Relaxed structures: UIrGa5

One point defect at a time was put into UIrGa5: Ga vacancy (12-fold site); Ir vacancy; Ga-on-Ir antisite. The perfect cell has 28 atoms. In each cell the atoms and the lattice relaxed.

UIrGa5 (P4/mmm), relaxed in PBEsol:
{"group": "P4/mmm", "cell": {"a": 4.285, "c": 6.649}, "sites": [["Ga", "1c", 0.5, 0.5, 0], ["Ga", "4i", 0, 0.5, 0.2961], ["Ir", "1b", 0, 0, 0.5], ["U", "1a", 0, 0, 0]]}

UIrGa5 (P4/mmm), relaxed in LDA:
{"group": "P4/mmm", "cell": {"a": 4.249, "c": 6.596}, "sites": [["Ga", "1c", 0.5, 0.5, 0], ["Ga", "4i", 0, 0.5, 0.2959], ["Ir", "1b", 0, 0, 0.5], ["U", "1a", 0, 0, 0]]}

A neutral Ir vacancy in UIrGa5 (P4/mmm), 28-atom cell, spin-polarized, relaxed in PBEsol (doubtful):
{"group": "I4/mmm", "cell": {"a": 8.47, "c": 13.469}, "sites": [["Ga", "8f", 0.25, 0.25, 0.25], ["Ga", "16n", 0, 0.2377, 0.0971], ["Ga", "16n", 0, 0.251, 0.398], ["Ir", "2b", 0, 0, 0.5], ["Ir", "4c", 0, 0.5, 0], ["U", "4d", 0, 0.5, 0.25], ["U", "4e", 0, 0, 0.2507]]}

A neutral Ir vacancy in UIrGa5 (P4/mmm), 28-atom cell, spin-polarized, relaxed in LDA (doubtful):
{"group": "I4/mmm", "cell": {"a": 8.391, "c": 13.338}, "sites": [["Ga", "8f", 0.25, 0.25, 0.25], ["Ga", "16n", 0, 0.237, 0.0971], ["Ga", "16n", 0, 0.2511, 0.3976], ["Ir", "2b", 0, 0, 0.5], ["Ir", "4c", 0, 0.5, 0], ["U", "4d", 0, 0.5, 0.25], ["U", "4e", 0, 0, 0.2509]]}
